Relaxed structures: Li2TlAsS4

Films of Li2TlAsS4 with (100) faces were cut to different thicknesses. Each has the bulk's composition, and bare surfaces. Indices refer to the conventional cell of the ordered crystal (I-42m). The in-plane lattice was held at the bulk's, and all atoms relaxed.

The (100) surface of Li2TlAsS4 (I-42m), 6.6 Å film, relaxed in HSE06:
16
Lattice="6.6163 0 0 0 8.3584 0 0 0 18.8543" pbc="T T F"
S 4.502 1.334 6.511
S 2.114 7.024 6.511
Tl 3.308 4.179 7.391
As 3.308 0 7.677
Li 6.16 1.527 8.241
Li 0.456 6.831 8.241
S 1.887 1.082 8.99
S 4.729 7.277 8.99
S 5.195 3.098 9.864
S 1.421 5.261 9.864
Li 2.852 2.652 10.613
Li 3.764 5.706 10.613
As 0 4.179 11.177
Tl 0 0 11.464
S 1.194 2.845 12.344
S 5.422 5.513 12.344

The (100) surface of Li2TlAsS4 (I-42m), 6.6 Å film, relaxed in PBEsol:
16
Lattice="6.5873 0 0 0 7.9857 0 0 0 18.8543" pbc="T T F"
S 4.488 1.343 6.419
S 2.099 6.642 6.419
As 3.294 0 7.581
Tl 3.294 3.993 7.56
Li 6.085 1.451 8.215
Li 0.502 6.535 8.215
S 1.85 1.068 8.917
S 4.737 6.918 8.917
S 5.144 2.925 9.938
S 1.443 5.061 9.938
Li 2.791 2.542 10.639
Li 3.796 5.444 10.639
Tl 0 0 11.294
As 0 3.993 11.273
S 1.195 2.65 12.435
S 5.393 5.336 12.435

The (100) surface of Li2TlAsS4 (I-42m), 6.6 Å film, relaxed in r2SCAN:
16
Lattice="6.6335 0 0 0 8.2441 0 0 0 18.8543" pbc="T T F"
S 4.518 1.327 6.466
S 2.115 6.917 6.466
Tl 3.317 4.122 7.468
As 3.317 0 7.632
Li 6.18 1.524 8.209
Li 0.454 6.72 8.209
S 1.895 1.097 8.955
S 4.739 7.147 8.955
S 5.212 3.025 9.9
S 1.422 5.219 9.9
Li 2.863 2.598 10.646
Li 3.77 5.647 10.646
As 0 4.122 11.223
Tl 0 0 11.386
S 1.202 2.795 12.388
S 5.432 5.449 12.388

The (100) surface of Li2TlAsS4 (I-42m), 9.9 Å film, relaxed in HSE06:
24
Lattice="6.6163 0 0 0 8.3584 0 0 0 22.1482" pbc="T T F"
S 4.668 1.168 6.556
S 1.949 7.19 6.556
Tl 3.308 4.179 7.592
As 3.308 0 7.723
Li 6.46 1.659 8.081
Li 0.156 6.699 8.081
S 2.101 1.327 9.016
S 4.515 7.032 9.016
S 5.32 2.967 9.815
S 1.296 5.391 9.815
Tl 0 0 11.074
Li 3.308 2.119 11.074
As 0 4.179 11.074
Li 3.308 6.239 11.074
S 1.296 2.967 12.333
S 5.32 5.391 12.333
S 4.515 1.327 13.132
S 2.101 7.032 13.132
Li 0.156 1.659 14.067
Li 6.46 6.699 14.067
As 3.308 0 14.425
Tl 3.308 4.179 14.556
S 1.949 1.168 15.592
S 4.668 7.19 15.592

The (100) surface of Li2TlAsS4 (I-42m), 9.9 Å film, relaxed in PBEsol:
24
Lattice="6.5873 0 0 0 7.9857 0 0 0 22.1482" pbc="T T F"
S 4.645 1.168 6.516
S 1.942 6.817 6.516
As 3.294 0 7.702
Tl 3.294 3.993 7.66
Li 6.435 1.596 8.051
Li 0.152 6.389 8.051
S 2.062 1.299 9.026
S 4.525 6.687 9.026
S 5.269 2.797 9.798
S 1.318 5.189 9.798
Tl 0 0 11.074
Li 3.294 2.006 11.074
As 0 3.993 11.074
Li 3.294 5.98 11.074
S 1.318 2.797 12.35
S 5.269 5.189 12.35
S 4.525 1.299 13.122
S 2.062 6.687 13.122
Li 0.152 1.596 14.097
Li 6.435 6.389 14.097
As 3.294 0 14.446
Tl 3.294 3.993 14.488
S 1.942 1.168 15.633
S 4.645 6.817 15.633

The (100) surface of Li2TlAsS4 (I-42m), 9.9 Å film, relaxed in r2SCAN:
24
Lattice="6.6335 0 0 0 8.2441 0 0 0 22.1482" pbc="T T F"
S 4.678 1.16 6.527
S 1.955 7.084 6.527
Tl 3.317 4.122 7.609
As 3.317 0 7.702
Li 6.485 1.652 8.053
Li 0.149 6.592 8.053
S 2.102 1.322 9.011
S 4.532 6.922 9.011
S 5.328 2.917 9.807
S 1.305 5.327 9.807
Tl 0 0 11.074
Li 3.317 2.085 11.074
As 0 4.122 11.074
Li 3.317 6.159 11.074
S 1.305 2.917 12.342
S 5.328 5.327 12.342
S 4.532 1.322 13.137
S 2.102 6.922 13.137
Li 0.149 1.652 14.095
Li 6.485 6.592 14.095
As 3.317 0 14.447
Tl 3.317 4.122 14.539
S 1.955 1.16 15.621
S 4.678 7.084 15.621

The (100) surface of Li2TlAsS4 (I-42m), 13.2 Å film, relaxed in HSE06:
32
Lattice="6.6163 0 0 0 8.3584 0 0 0 25.4422" pbc="T T F"
S 4.654 1.188 6.545
S 1.962 7.17 6.545
Tl 3.308 4.179 7.545
As 3.308 0 7.707
Li 6.407 1.644 8.124
Li 0.209 6.714 8.124
S 2.078 1.306 9
S 4.538 7.053 9
S 5.266 3.016 9.822
S 1.35 5.342 9.822
Li 3.246 2.103 11.04
Li 3.37 6.256 11.04
As 0 4.179 11.068
Tl 0 0 11.164
S 1.199 2.882 12.332
S 5.417 5.476 12.332
S 4.507 1.297 13.11
S 2.109 7.062 13.11
Tl 3.308 4.179 14.279
As 3.308 0 14.374
Li 6.554 2.076 14.402
Li 0.062 6.282 14.402
S 1.958 1.163 15.62
S 4.658 7.195 15.62
S 5.386 2.873 16.442
S 1.23 5.485 16.442
Li 3.099 2.535 17.318
Li 3.517 5.823 17.318
As 0 4.179 17.736
Tl 0 0 17.898
S 1.346 2.991 18.897
S 5.27 5.367 18.897

The (100) surface of Li2TlAsS4 (I-42m), 13.2 Å film, relaxed in PBEsol:
32
Lattice="6.5873 0 0 0 7.9857 0 0 0 25.4422" pbc="T T F"
S 4.633 1.189 6.505
S 1.954 6.797 6.505
Tl 3.294 3.993 7.631
As 3.294 0 7.684
Li 6.379 1.585 8.098
Li 0.208 6.401 8.098
S 2.041 1.283 9.006
S 4.546 6.702 9.006
S 5.22 2.843 9.822
S 1.367 5.142 9.822
Tl 0 0 11.13
Li 3.225 2.005 11.053
As 0 3.993 11.088
Li 3.362 5.981 11.053
S 1.229 2.723 12.375
S 5.358 5.263 12.375
S 4.522 1.27 13.067
S 2.065 6.716 13.067
Tl 3.294 3.993 14.312
As 3.294 0 14.354
Li 6.519 1.988 14.389
Li 0.068 5.998 14.389
S 1.927 1.149 15.62
S 4.661 6.836 15.62
S 5.335 2.71 16.436
S 1.253 5.276 16.436
Li 3.085 2.408 17.344
Li 3.502 5.578 17.344
Tl 0 0 17.811
As 0 3.993 17.759
S 1.339 2.804 18.937
S 5.248 5.181 18.937

The (100) surface of Li2TlAsS4 (I-42m), 13.2 Å film, relaxed in r2SCAN:
32
Lattice="6.6335 0 0 0 8.2441 0 0 0 25.4422" pbc="T T F"
S 4.667 1.177 6.511
S 1.966 7.067 6.511
Tl 3.317 4.122 7.564
As 3.317 0 7.679
Li 6.435 1.641 8.089
Li 0.199 6.603 8.089
S 2.083 1.306 8.988
S 4.551 6.938 8.988
S 5.277 2.964 9.814
S 1.356 5.28 9.814
Li 3.256 2.075 11.041
Li 3.378 6.169 11.041
Tl 0 0 11.137
As 0 4.122 11.071
S 1.214 2.838 12.344
S 5.42 5.406 12.344
S 4.53 1.284 13.098
S 2.103 6.96 13.098
Tl 3.317 4.122 14.306
As 3.317 0 14.371
Li 6.573 2.047 14.401
Li 0.061 6.197 14.401
S 1.961 1.158 15.628
S 4.673 7.086 15.628
S 5.399 2.816 16.454
S 1.234 5.428 16.454
Li 3.118 2.481 17.353
Li 3.516 5.763 17.353
As 0 4.122 17.763
Tl 0 0 17.879
S 1.351 2.945 18.931
S 5.283 5.299 18.931

The (100) surface of Li2TlAsS4 (I-42m), 16.5 Å film, relaxed in HSE06:
40
Lattice="6.6163 0 0 0 8.3584 0 0 0 28.7361" pbc="T T F"
S 4.67 1.17 6.545
S 1.946 7.189 6.545
Tl 3.308 4.179 7.54
As 3.308 0 7.707
Li 6.429 1.651 8.111
Li 0.187 6.707 8.111
S 2.098 1.326 8.999
S 4.518 7.033 8.999
S 5.273 3.011 9.811
S 1.343 5.348 9.811
Tl 0 0 11.121
Li 3.272 2.109 11.051
As 0 4.179 11.058
Li 3.345 6.25 11.051
S 1.214 2.894 12.321
S 5.402 5.464 12.321
S 4.56 1.254 13.114
S 2.056 7.104 13.114
As 3.308 0 14.368
Li 0 2.093 14.368
Tl 3.308 4.179 14.368
Li 0 6.266 14.368
S 2.056 1.254 15.622
S 4.56 7.104 15.622
S 5.402 2.894 16.415
S 1.214 5.464 16.415
Tl 0 0 17.615
Li 3.345 2.109 17.685
As 0 4.179 17.678
Li 3.272 6.25 17.685
S 1.343 3.011 18.925
S 5.273 5.348 18.925
S 4.518 1.326 19.737
S 2.098 7.033 19.737
Li 0.187 1.651 20.625
Li 6.429 6.707 20.625
As 3.308 0 21.029
Tl 3.308 4.179 21.196
S 1.946 1.17 22.191
S 4.67 7.189 22.191

The (100) surface of Li2TlAsS4 (I-42m), 16.5 Å film, relaxed in PBEsol:
40
Lattice="6.5873 0 0 0 7.9857 0 0 0 28.7361" pbc="T T F"
S 4.646 1.172 6.513
S 1.941 6.814 6.513
Tl 3.294 3.993 7.63
As 3.294 0 7.693
Li 6.402 1.592 8.091
Li 0.186 6.394 8.091
S 2.059 1.299 9.016
S 4.528 6.686 9.016
S 5.226 2.837 9.813
S 1.362 5.148 9.813
Tl 0 0 11.102
Li 3.254 2.001 11.073
As 0 3.993 11.079
Li 3.333 5.984 11.073
S 1.243 2.732 12.362
S 5.344 5.254 12.362
S 4.569 1.228 13.087
S 2.018 6.758 13.087
As 3.294 0 14.368
Li 0 1.984 14.368
Tl 3.294 3.993 14.368
Li 0 6.002 14.368
S 2.018 1.228 15.649
S 4.569 6.758 15.649
S 5.344 2.732 16.374
S 1.243 5.254 16.374
Tl 0 0 17.634
Li 3.333 2.001 17.663
As 0 3.993 17.657
Li 3.254 5.984 17.663
S 1.362 2.837 18.923
S 5.226 5.148 18.923
S 4.528 1.299 19.72
S 2.059 6.686 19.72
Li 0.186 1.592 20.646
Li 6.402 6.394 20.646
As 3.294 0 21.043
Tl 3.294 3.993 21.106
S 1.941 1.172 22.223
S 4.646 6.814 22.223

The (100) surface of Li2TlAsS4 (I-42m), 16.5 Å film, relaxed in r2SCAN:
40
Lattice="6.6335 0 0 0 8.2441 0 0 0 28.7361" pbc="T T F"
S 4.681 1.161 6.506
S 1.952 7.083 6.506
Tl 3.317 4.122 7.553
As 3.317 0 7.675
Li 6.455 1.647 8.072
Li 0.179 6.597 8.072
S 2.101 1.323 8.983
S 4.533 6.921 8.983
S 5.283 2.959 9.798
S 1.351 5.285 9.798
Li 3.281 2.076 11.049
Li 3.352 6.168 11.049
Tl 0 0 11.094
As 0 4.122 11.055
S 1.226 2.847 12.326
S 5.407 5.397 12.326
S 4.58 1.241 13.102
S 2.053 7.003 13.102
As 3.317 0 14.368
Li 0 2.056 14.368
Tl 3.317 4.122 14.368
Li 0 6.188 14.368
S 2.053 1.241 15.634
S 4.58 7.003 15.634
S 5.407 2.847 16.41
S 1.226 5.397 16.41
Tl 0 0 17.642
Li 3.352 2.076 17.687
As 0 4.122 17.681
Li 3.281 6.168 17.687
S 1.351 2.959 18.938
S 5.283 5.285 18.938
S 4.533 1.323 19.753
S 2.101 6.921 19.753
Li 0.179 1.647 20.664
Li 6.455 6.597 20.664
As 3.317 0 21.061
Tl 3.317 4.122 21.183
S 1.952 1.161 22.23
S 4.681 7.083 22.23
